Monoclinic Ba2Mg2MnF10 from first principles

The starting structure is Materials Project mp-1214672.

Method
VASP relaxed the atoms and the lattice in PBE+U, with PBE PAW potentials (F, Mg, Mn_pv, Ba_sv_GW), a 520 eV cutoff, Gaussian smearing of 0.05 eV, U = 3.9 eV on Mn d and 4×4×3 k-points along the computed cell's own vectors. r2SCAN was run once at that geometry, with no U, from the same starting spins. The spins are collinear and spin–orbit coupling is left out, so no moment has an orbital part. An atom's moment is the part within a sphere round it, so the atoms' moments needn't add up to the cell's. In a test, such moments on V to Ni lay typically 0.2 to 0.4 μB from measured ordered moments. In a test, a search of spin orders like the one below ended with antiparallel spins for three in four known antiferromagnets, and with parallel ones for seven in eight ferromagnets.

Computing times, on virtual CPUs of a shared Intel Xeon server
Method | k-points | Work | Runs | Total CPU time
PBE+U (VASP) | 4×4×3 | 1 cell of 30 atoms, relaxed | 5 | 8.1 h
r2SCAN (VASP) | 4×4×3 | 1 cell of 30 atoms, fixed geometry | 1 | 4.6 h
A total includes any relaxation, mostly from another method's geometry, and further runs for band edges, spin states, other properties or references, whose cells and meshes can differ.

The PBE+U formation energy is against the pure elements, each relaxed by the same method but with no U on Mn. It includes the fitted corrections of Wang et al. (2021) that the Materials Project uses: −0.462 eV for each F and −1.668 eV for each Mn. In a test on known compounds, such values lay typically 0.05 eV per atom from measured enthalpies, and over 0.18 in one case of ten. It doesn't show whether the crystal is stable against other compounds.

Structure
The crystal is monoclinic (C2/m). Its 30-atom cell in fractional coordinates:
a, b, c = 9.795, 9.795, 8.265 Å; α, β, γ = 110.23°, 110.23°, 35.56°
F 0.3632 0.8546 0.0126
F 0.6368 0.1454 0.9874
F 0.1454 0.6368 0.9874
F 0.8546 0.3632 0.0126
F 0.5215 0.5215 0.1741
F 0.4785 0.4785 0.8259
F 0.0242 0.0242 0.1715
F 0.9758 0.9758 0.8285
F 0.5 0 0
F 0 0.5 0
F 0.1383 0.1383 0.7476
F 0.8617 0.8617 0.2524
F 0.2381 0.7619 0.5
F 0.7619 0.2381 0.5
F 0.4069 0.9091 0.4863
F 0.5931 0.0909 0.5137
F 0.0909 0.5931 0.5137
F 0.9091 0.4069 0.4863
F 0.2317 0.2317 0.2569
F 0.7683 0.7683 0.7431
Mg 0.2556 0.7444 0
Mg 0.7444 0.2556 0
Mg 0.1767 0.1767 0.0074
Mg 0.8233 0.8233 0.9926
Mn 0.0759 0.0759 0.4452
Mn 0.9241 0.9241 0.5548
Ba 0.2873 0.2873 0.6996
Ba 0.7127 0.7127 0.3004
Ba 0.3817 0.3817 0.2771
Ba 0.6183 0.6183 0.7229

Spin moments in μB, in the same order of atoms:
PBE+U: 0.00 0.00 0.00 0.00 0.00 0.00 0.02 −0.02 0.00 0.00 0.01 −0.01 0.00 0.00 0.02 −0.02 −0.02 0.02 0.00 0.00 0.00 0.00 0.00 0.00 4.67 −4.67 0.00 0.00 0.00 0.00
r2SCAN: 0.00 0.00 0.00 0.00 0.00 0.00 0.03 −0.03 0.00 0.00 0.02 −0.02 0.00 0.00 0.04 −0.04 −0.04 0.04 0.00 0.00 0.00 0.00 0.00 0.00 4.62 −4.62 0.00 0.00 0.00 0.00

Results
Net spin moment of the 30-atom cell: PBE+U gives 0.00 μB, r2SCAN gives 0.00 μB
Formation energy: PBE+U gives −3.815 eV/atom
Volume: PBE+U gives 14.32 Å³ per atom

In PBE+U the state given has antiparallel spins that cancel, and a gap at the computed k-points. Its spins started with sizes of 5 μB on Mn. The crystal was first relaxed from a start with parallel spins, and one other pattern of signs was then tried at that geometry. That lay 1 meV per atom of Mn below the first state, so it was relaxed in its turn and is the one given. The first had parallel spins, with a net moment of 10.00 μB for this cell. So small a difference leaves the true order open. The relaxation kept the symmetry of the atoms and their starting spins. Any distortions of under 0.02 Å were then averaged out.